Relaxed structures: Fe2Co2Pd3Ni

Biaxial strain was applied to Fe2Co2Pd3Ni in the (001) plane. Positive strain is tensile. Indices refer to the conventional cell of the ordered crystal (P2/m). The atoms and the rest of the lattice relaxed, so that the only stress is the imposed one.

Fe2Co2Pd3Ni (P2/m), spin-polarized, relaxed in PW91 (SIESTA):
{"group": "P2/m", "cell": {"a": 4.589, "b": 2.649, "c": 8.719, "beta": 99.86}, "sites": [["Co", "1c", 0, 0, 0.5], ["Co", "1d", 0.5, 0, 0], ["Fe", "2m", 0.2515, 0, 0.2394], ["Ni", "1b", 0, 0.5, 0], ["Pd", "1h", 0.5, 0.5, 0.5], ["Pd", "2n", 0.2405, 0.5, 0.7546]]}

Fe2Co2Pd3Ni (P2/m), -1.6% biaxial strain in the (001) plane, spin-polarized, relaxed in PBE (VASP):
{"group": "P2/m", "cell": {"a": 4.513, "b": 2.602, "c": 8.791, "beta": 99.45}, "sites": [["Co", "1c", 0, 0, 0.5], ["Co", "1d", 0.5, 0, 0], ["Fe", "2m", 0.2529, 0, 0.2395], ["Ni", "1b", 0, 0.5, 0], ["Pd", "1h", 0.5, 0.5, 0.5], ["Pd", "2n", 0.2398, 0.5, 0.7545]]}

Fe2Co2Pd3Ni (P2/m), -1.6% biaxial strain in the (001) plane, spin-polarized, relaxed in PW91 (SIESTA):
{"group": "P2/m", "cell": {"a": 4.516, "b": 2.607, "c": 8.798, "beta": 99.37}, "sites": [["Co", "1c", 0, 0, 0.5], ["Co", "1d", 0.5, 0, 0], ["Fe", "2m", 0.252, 0, 0.2398], ["Ni", "1b", 0, 0.5, 0], ["Pd", "1h", 0.5, 0.5, 0.5], ["Pd", "2n", 0.2408, 0.5, 0.7546]]}

Fe2Co2Pd3Ni (P2/m), -0.8% biaxial strain in the (001) plane, spin-polarized, relaxed in PBE (VASP):
{"group": "P2/m", "cell": {"a": 4.55, "b": 2.623, "c": 8.753, "beta": 99.64}, "sites": [["Co", "1c", 0, 0, 0.5], ["Co", "1d", 0.5, 0, 0], ["Fe", "2m", 0.2526, 0, 0.2396], ["Ni", "1b", 0, 0.5, 0], ["Pd", "1h", 0.5, 0.5, 0.5], ["Pd", "2n", 0.2396, 0.5, 0.7545]]}

Fe2Co2Pd3Ni (P2/m), -0.8% biaxial strain in the (001) plane, spin-polarized, relaxed in PW91 (SIESTA):
{"group": "P2/m", "cell": {"a": 4.552, "b": 2.628, "c": 8.756, "beta": 99.68}, "sites": [["Co", "1c", 0, 0, 0.5], ["Co", "1d", 0.5, 0, 0], ["Fe", "2m", 0.2514, 0, 0.2394], ["Ni", "1b", 0, 0.5, 0], ["Pd", "1h", 0.5, 0.5, 0.5], ["Pd", "2n", 0.2396, 0.5, 0.7545]]}

Fe2Co2Pd3Ni (P2/m), +0.8% biaxial strain in the (001) plane, spin-polarized, relaxed in PBE (VASP):
{"group": "P2/m", "cell": {"a": 4.623, "b": 2.666, "c": 8.677, "beta": 100.04}, "sites": [["Co", "1c", 0, 0, 0.5], ["Co", "1d", 0.5, 0, 0], ["Fe", "2m", 0.2518, 0, 0.2397], ["Ni", "1b", 0, 0.5, 0], ["Pd", "1h", 0.5, 0.5, 0.5], ["Pd", "2n", 0.2392, 0.5, 0.7545]]}

Fe2Co2Pd3Ni (P2/m), +0.8% biaxial strain in the (001) plane, spin-polarized, relaxed in PW91 (SIESTA):
{"group": "P2/m", "cell": {"a": 4.626, "b": 2.67, "c": 8.677, "beta": 100.1}, "sites": [["Co", "1c", 0, 0, 0.5], ["Co", "1d", 0.5, 0, 0], ["Fe", "2m", 0.2497, 0, 0.239], ["Ni", "1b", 0, 0.5, 0], ["Pd", "1h", 0.5, 0.5, 0.5], ["Pd", "2n", 0.2397, 0.5, 0.7545]]}

Fe2Co2Pd3Ni (P2/m), +1.6% biaxial strain in the (001) plane, spin-polarized, relaxed in PBE (VASP):
{"group": "P2/m", "cell": {"a": 4.66, "b": 2.687, "c": 8.64, "beta": 100.25}, "sites": [["Co", "1c", 0, 0, 0.5], ["Co", "1d", 0.5, 0, 0], ["Fe", "2m", 0.2513, 0, 0.2397], ["Ni", "1b", 0, 0.5, 0], ["Pd", "1h", 0.5, 0.5, 0.5], ["Pd", "2n", 0.239, 0.5, 0.7545]]}

Fe2Co2Pd3Ni (P2/m), +1.6% biaxial strain in the (001) plane, spin-polarized, relaxed in PW91 (SIESTA):
{"group": "P2/m", "cell": {"a": 4.662, "b": 2.691, "c": 8.637, "beta": 100.44}, "sites": [["Co", "1c", 0, 0, 0.5], ["Co", "1d", 0.5, 0, 0], ["Fe", "2m", 0.25, 0, 0.2387], ["Ni", "1b", 0, 0.5, 0], ["Pd", "1h", 0.5, 0.5, 0.5], ["Pd", "2n", 0.2404, 0.5, 0.7544]]}

Fe2Co2Pd3Ni (P2/m), +1.6% biaxial strain in the (001) plane, other dimensions held, spin-polarized, relaxed in PBE (VASP):
{"group": "P2/m", "cell": {"a": 4.66, "b": 2.687, "c": 8.719, "beta": 100.0}, "sites": [["Co", "1c", 0, 0, 0.5], ["Co", "1d", 0.5, 0, 0], ["Fe", "2m", 0.2516, 0, 0.2397], ["Ni", "1b", 0, 0.5, 0], ["Pd", "1h", 0.5, 0.5, 0.5], ["Pd", "2n", 0.2392, 0.5, 0.7546]]}

Fe2Co2Pd3Ni (P2/m), +1.6% biaxial strain in the (001) plane, other dimensions held, spin-polarized, relaxed in PW91 (SIESTA):
{"group": "P2/m", "cell": {"a": 4.662, "b": 2.691, "c": 8.722, "beta": 100.03}, "sites": [["Co", "1c", 0, 0, 0.5], ["Co", "1d", 0.5, 0, 0], ["Fe", "2m", 0.2521, 0, 0.2394], ["Ni", "1b", 0, 0.5, 0], ["Pd", "1h", 0.5, 0.5, 0.5], ["Pd", "2n", 0.2395, 0.5, 0.7545]]}
